Relaxed structures: CsNbP2O8

In CsNbP2O8, one O atom in 24 (site 3 of 3) was replaced by S, Cl or Br. All runs used one cell of 36 atoms, in which the atoms and the lattice relaxed.

CsNbP2O8 (C2/m), relaxed in HSE06:
{"group": "C2/m", "cell": {"a": 8.853, "b": 5.235, "c": 9.029, "beta": 92.33}, "sites": [["Cs", "2a", 0, 0, 0], ["Nb", "2c", 0, 0, 0.5], ["O", "4i", 0.1764, 0.5, 0.1495], ["O", "4i", 0.2009, 0, 0.5919], ["O", "8j", 0.06, 0.2634, 0.3597], ["P", "4i", 0.1506, 0.5, 0.3098]]}

S substituting for O (site 3 of 3) in CsNbP2O8 (C2/m), 1 in 24, relaxed in PBEsol:
36
Lattice="-0.4566 0.1106 8.9739 8.7871 0.113 0.0437 -4.2931 7.866 0.081" pbc="T T T"
Cs 0.149 0.004 0.013
O 6.223 0.483 1.288
O 1.512 2.575 1.378
O 5.869 5.171 1.489
P 5.709 0.413 2.682
P 1.194 2.654 2.829
P 5.553 5.369 2.929
S -0.213 7.027 2.868
O 5.105 1.778 3.167
O 0.478 3.98 3.225
O 4.972 6.786 3.228
O 0.244 1.509 3.319
O 4.502 4.362 3.495
O 2.463 2.573 3.745
O -1.992 5.093 3.835
O 2.501 7.896 3.821
Nb 4.19 2.771 4.598
Nb -0.204 5.254 4.572
Nb 4.281 7.999 4.628
O 1.526 0.113 5.342
O 1.579 5.465 5.263
O 5.9 2.903 5.515
O 3.778 1.161 5.643
O -0.616 3.767 5.791
O 3.81 6.457 5.754
O -0.923 1.284 5.854
O 3.435 3.979 5.992
O -0.805 6.543 5.964
P -1.572 2.63 6.301
P 2.797 5.378 6.261
P -1.464 7.917 6.298
O 2.561 0.221 7.669
O 2.415 5.558 7.686
O -1.797 2.7 7.77
Cs 3.991 2.838 9.004
Cs -0.417 5.195 8.964

Cl substituting for O (site 3 of 3) in CsNbP2O8 (C2/m), 1 in 24, spin-polarized, relaxed in HSE06:
36
Lattice="-0.4614 0.1149 9.2182 8.842 0.0714 0.0414 -4.358 7.9508 0.0872" pbc="T T T"
O 6.413 0.725 1.417
O 1.487 2.562 1.515
O 5.864 5.327 1.62
Cl 0.19 6.908 2.74
P 5.893 0.568 2.778
P 1.174 2.672 2.957
P 5.571 5.439 3.063
O 4.958 1.664 3.258
O 0.373 3.915 3.335
O 4.875 6.776 3.433
O 0.363 1.439 3.475
O 4.646 4.313 3.594
O 2.467 2.688 3.847
O 6.84 0.128 3.873
O -2.003 5.306 3.926
Nb 4.163 2.797 4.732
Nb -0.266 5.223 4.764
Nb -4.524 7.988 4.778
O 1.559 5.413 5.398
O 5.914 2.779 5.561
O -2.845 8 5.639
O 3.685 1.225 5.773
O 3.696 6.551 5.92
O -0.891 1.34 5.956
O -0.793 3.836 6.091
O 3.516 4.059 6.069
O -0.812 6.682 6.131
P -1.667 2.608 6.428
P 2.763 5.397 6.379
P -1.499 7.996 6.474
O 2.593 0.253 7.826
O 2.399 5.479 7.807
O 6.848 2.617 7.91
Cs -0.526 5.032 9.081
Cs 3.929 2.892 9.242
Cs -4.639 8.045 9.282

Cl substituting for O (site 3 of 3) in CsNbP2O8 (C2/m), 1 in 24, spin-polarized, relaxed in PBEsol:
36
Lattice="-0.4815 0.1104 8.9562 8.8061 0.0834 0.0206 -4.3304 8.0087 0.0904" pbc="T T T"
O 6.352 0.614 1.275
O 1.462 2.659 1.379
O -2.898 5.285 1.456
P 5.823 0.55 2.652
Cl 0.096 6.948 2.697
P 1.126 2.697 2.83
P 5.532 5.487 2.913
O 4.89 1.692 3.06
O 0.293 3.945 3.237
O 4.82 6.835 3.239
O 0.304 1.45 3.289
O 4.583 4.353 3.403
O 2.404 2.715 3.749
O 6.753 0.147 3.793
O -2.038 5.341 3.868
Nb 4.144 2.83 4.574
Nb -0.27 5.249 4.641
Nb -4.514 8.036 4.639
O 1.572 5.421 5.215
O 5.929 2.813 5.354
O -2.792 8.054 5.453
O 3.705 1.249 5.668
O 3.691 6.609 5.794
O -0.844 1.356 5.874
O -0.739 3.868 5.932
O -0.73 6.748 5.911
O 3.542 4.098 5.954
P 2.766 5.435 6.237
P -1.643 2.626 6.286
P -1.457 8.055 6.309
O 2.595 0.158 7.677
O 2.348 5.52 7.663
O 6.806 2.723 7.751
Cs -0.537 5.118 8.843
Cs 3.904 2.936 8.976
Cs -4.612 8.108 9.031

Cl substituting for O (site 3 of 3) in CsNbP2O8 (C2/m), 1 in 24, spin-polarized, relaxed in r2SCAN:
36
Lattice="-0.5314 0.1062 9.0267 8.7228 0.1065 -0.0331 -4.2686 7.9625 0.1154" pbc="T T T"
O 6.241 0.55 1.278
O 1.466 2.562 1.422
O 5.827 5.291 1.513
P 5.72 0.561 2.65
P 1.088 2.679 2.85
Cl -0.089 7.055 2.765
P 5.438 5.463 2.931
O 4.887 1.776 3.036
O 0.309 3.959 3.187
O 4.768 6.84 3.2
O 0.204 1.477 3.326
O 4.437 4.387 3.439
O 2.338 2.653 3.803
O 2.352 8.081 3.903
O -2.082 5.282 3.96
Nb 4.09 2.826 4.593
Nb -0.277 5.232 4.672
Nb -4.472 7.993 4.684
O 1.588 5.44 5.197
O 5.881 2.846 5.347
O -2.731 8.035 5.442
O 3.722 1.208 5.645
O 3.73 6.551 5.771
O -0.873 1.305 5.918
O -0.683 3.8 5.995
O 3.481 4.064 5.991
O -0.754 6.68 6.069
P 2.752 5.432 6.231
P -1.618 2.609 6.339
P -1.432 8.021 6.35
O 2.337 5.567 7.644
O 2.504 0.288 7.658
O 6.729 2.701 7.737
Cs -0.534 5.117 8.949
Cs 3.815 2.927 9.01
Cs -4.614 8.019 9.112

Br substituting for O (site 3 of 3) in CsNbP2O8 (C2/m), 1 in 24, spin-polarized, relaxed in HSE06:
36
Lattice="-0.4554 0.1616 9.2781 8.8428 0.0993 0.0492 -4.335 7.9507 0.1261" pbc="T T T"
O 6.512 0.884 1.453
O 1.496 2.554 1.564
O 5.835 5.338 1.701
Br 0.048 7.038 2.688
P 5.955 0.701 2.796
P 1.192 2.689 3.006
P 5.563 5.478 3.147
O 5.067 1.826 3.302
O 0.417 3.954 3.371
O 0.357 1.482 3.547
O 4.94 6.853 3.506
O 4.593 4.408 3.707
O 6.852 0.163 3.89
O 2.49 2.691 3.887
O -2.005 5.265 3.988
Nb 4.168 2.842 4.8
Nb -0.258 5.235 4.809
Nb -4.499 8.003 4.859
O 1.562 5.464 5.449
O 5.9 2.847 5.669
O -2.829 8.033 5.737
O 3.711 1.22 5.776
O -0.932 1.323 6.007
O 3.723 6.56 5.963
O -0.758 3.815 6.118
O 3.477 4.068 6.149
O -0.815 6.677 6.197
P 2.762 5.434 6.433
P -1.657 2.617 6.489
P -1.463 8.011 6.541
O 2.637 0.288 7.857
O 2.398 5.541 7.861
O 6.893 2.67 7.987
Cs -0.466 5.007 9.122
Cs 3.963 2.975 9.306
Cs -4.564 8.093 9.394

Br substituting for O (site 3 of 3) in CsNbP2O8 (C2/m), 1 in 24, spin-polarized, relaxed in PBEsol:
36
Lattice="-0.4744 0.1614 9.019 8.8021 0.12 0.0286 -4.2975 8.0038 0.1316" pbc="T T T"
Cs -4.042 8.005 0.132
O 6.449 0.759 1.309
O 1.472 2.646 1.427
O 5.89 5.378 1.565
P 5.88 0.686 2.671
Br -0.059 7.097 2.665
P 1.143 2.716 2.879
P 5.525 5.534 3.002
O 5.006 1.873 3.09
O 0.338 3.988 3.268
O 4.888 6.924 3.308
O 0.296 1.497 3.367
O 4.526 4.461 3.521
O 6.756 0.194 3.821
O 2.428 2.722 3.788
O -2.039 5.301 3.943
Nb 4.152 2.881 4.639
Nb -0.258 5.257 4.692
Nb -4.479 8.048 4.726
O 1.584 5.47 5.257
O 5.92 2.888 5.459
O -2.763 8.081 5.553
O 3.736 1.243 5.658
O 3.726 6.617 5.835
O -0.875 1.339 5.937
O -0.698 3.848 5.967
O 3.508 4.107 6.041
O -0.723 6.738 5.989
P 2.769 5.473 6.29
P -1.629 2.636 6.353
P -1.408 8.07 6.379
O 2.643 0.212 7.708
O 2.343 5.589 7.712
O 6.847 2.79 7.833
Cs -0.486 5.11 8.898
Cs 3.941 3.036 9.052

Br substituting for O (site 3 of 3) in CsNbP2O8 (C2/m), 1 in 24, spin-polarized, relaxed in r2SCAN:
36
Lattice="-0.5135 0.159 9.0879 8.7307 0.1361 -0.0133 -4.2482 7.96 0.1525" pbc="T T T"
O 6.372 0.74 1.329
O 1.485 2.552 1.471
O 5.806 5.314 1.601
P 5.802 0.705 2.681
Br -0.182 7.171 2.702
P 1.116 2.696 2.9
P 5.441 5.507 3.024
O 4.991 1.93 3.091
O 0.353 3.99 3.221
O 4.832 6.912 3.293
O 0.222 1.512 3.402
O 4.409 4.476 3.556
O 6.645 0.18 3.829
O 2.373 2.67 3.843
O -2.075 5.255 4.017
Nb 4.105 2.875 4.667
Nb -0.262 5.247 4.712
Nb -4.441 8.01 4.771
O 1.599 5.484 5.246
O 5.879 2.908 5.46
O -2.712 8.059 5.554
O 3.745 1.217 5.662
O 3.751 6.572 5.835
O -0.894 1.303 5.972
O -0.658 3.794 6.025
O 3.46 4.085 6.075
O -0.738 6.683 6.132
P 2.751 5.47 6.293
P -1.605 2.624 6.399
P -1.388 8.036 6.427
O 2.565 0.316 7.705
O 2.33 5.621 7.702
O 6.78 2.757 7.825
Cs -0.503 5.091 8.995
Cs 3.846 3.004 9.09
Cs -4.528 8.064 9.214
